Relaxed structures: ZrVC2

Biaxial strain was applied to ZrVC2 in the (001) plane. Positive strain is tensile. The atoms and the rest of the lattice relaxed, so that the only stress is the imposed one.

ZrVC2 (P4/mmm), -1.5% biaxial strain in the (001) plane, relaxed in PBEsol (Quantum ESPRESSO):
{"group": "P4/mmm", "cell": {"a": 3.097, "c": 4.403}, "sites": [["C", "1b", 0, 0, 0.5], ["C", "1c", 0.5, 0.5, 0], ["V", "1a", 0, 0, 0], ["Zr", "1d", 0.5, 0.5, 0.5]]}

ZrVC2 (P4/mmm), +1.5% biaxial strain in the (001) plane, relaxed in PBEsol (Quantum ESPRESSO):
{"group": "P4/mmm", "cell": {"a": 3.191, "c": 4.35}, "sites": [["C", "1b", 0, 0, 0.5], ["C", "1c", 0.5, 0.5, 0], ["V", "1a", 0, 0, 0], ["Zr", "1d", 0.5, 0.5, 0.5]]}

ZrVC2 (P4/mmm), +3% biaxial strain in the (001) plane, relaxed in PBEsol (Quantum ESPRESSO):
{"group": "P4/mmm", "cell": {"a": 3.238, "c": 4.327}, "sites": [["C", "1b", 0, 0, 0.5], ["C", "1c", 0.5, 0.5, 0], ["V", "1a", 0, 0, 0], ["Zr", "1d", 0.5, 0.5, 0.5]]}

ZrVC2 (P4/mmm), +3% biaxial strain in the (001) plane, other dimensions held, relaxed in PBEsol (Quantum ESPRESSO):
{"group": "P4/mmm", "cell": {"a": 3.238, "c": 4.375}, "sites": [["C", "1b", 0, 0, 0.5], ["C", "1c", 0.5, 0.5, 0], ["V", "1a", 0, 0, 0], ["Zr", "1d", 0.5, 0.5, 0.5]]}
